Relaxed structures: MgC2

In MgC2, one C atom in 16 was replaced by B, N or P. All runs used one cell of 24 atoms, in which the atoms and the lattice relaxed.

B substituting for C in MgC2 (I4/mmm), 1 in 16, spin-polarized, relaxed in PBE (VASP):
{"group": "I4mm", "cell": {"a": 7.154, "c": 11.434}, "sites": [["B", "2a", 0, 0, 0.6703], ["C", "2a", 0, 0, 0.1665], ["C", "2a", 0, 0, 0.2763], ["C", "2a", 0, 0, 0.7906], ["C", "4b", 0, 0.5, 0.2034], ["C", "4b", 0, 0.5, 0.3137], ["C", "8c", 0.2331, 0.2331, 0.5634], ["C", "8c", 0.2446, 0.2446, 0.4533], ["Mg", "2a", 0, 0, 0.4619], ["Mg", "2a", 0, 0, 0.9781], ["Mg", "4b", 0, 0.5, 0.0089], ["Mg", "8c", 0.2375, 0.2375, 0.7594]]}

N substituting for C in MgC2 (I4/mmm), 1 in 16, relaxed in PBE (VASP):
{"group": "I4mm", "cell": {"a": 7.21, "c": 11.212}, "sites": [["C", "2a", 0, 0, 0.2007], ["C", "2a", 0, 0, 0.3142], ["C", "2a", 0, 0, 0.8105], ["C", "4b", 0, 0.5, 0.1906], ["C", "4b", 0, 0.5, 0.3034], ["C", "8c", 0.2473, 0.2473, 0.5542], ["C", "8c", 0.2479, 0.2479, 0.9413], ["Mg", "2a", 0, 0, 0.007], ["Mg", "2a", 0, 0, 0.5096], ["Mg", "4b", 0, 0.5, 0.4969], ["Mg", "8c", 0.237, 0.237, 0.2477], ["N", "2a", 0, 0, 0.7034]]}

P substituting for C in MgC2 (I4/mmm), 1 in 16, spin-polarized, relaxed in PBE (VASP):
{"group": "I4mm", "cell": {"a": 7.157, "c": 11.556}, "sites": [["C", "2a", 0, 0, 0.1639], ["C", "2a", 0, 0, 0.2729], ["C", "2a", 0, 0, 0.8008], ["C", "4b", 0, 0.5, 0.2026], ["C", "4b", 0, 0.5, 0.3123], ["C", "8c", 0.2415, 0.2415, 0.4545], ["C", "8c", 0.2415, 0.2415, 0.5647], ["Mg", "2a", 0, 0, 0.4513], ["Mg", "2a", 0, 0, 0.9815], ["Mg", "4b", 0, 0.5, 0.0079], ["Mg", "8c", 0.2456, 0.2456, 0.2614], ["P", "2a", 0, 0, 0.6618]]}
